Relaxed structures: GaBAs2

Hydrostatic pressure was applied to GaBAs2. The atoms and the lattice relaxed at each pressure.

GaBAs2 (R3m), at 3 GPa, relaxed in PBE (GPAW):
{"group": "R3m", "cell": {"a": 3.69, "c": 18.5}, "sites": [["As", "3a", 0, 0, 0.1131], ["As", "3a", 0, 0, 0.6339], ["B", "3a", 0, 0, 0.0015], ["Ga", "3a", 0, 0, 0.5015]]}

GaBAs2 (R3m), at 6 GPa, relaxed in PBE (GPAW):
{"group": "R3m", "cell": {"a": 3.65, "c": 18.362}, "sites": [["As", "3a", 0, 0, 0.366], ["As", "3a", 0, 0, 0.8872], ["B", "3a", 0, 0, 0.9988], ["Ga", "3a", 0, 0, 0.4981]]}

GaBAs2 (R3m), at 12 GPa, relaxed in PBE (GPAW):
{"group": "R3m", "cell": {"a": 3.581, "c": 18.139}, "sites": [["As", "3a", 0, 0, 0.1123], ["As", "3a", 0, 0, 0.6341], ["B", "3a", 0, 0, 0.0007], ["Ga", "3a", 0, 0, 0.5028]]}
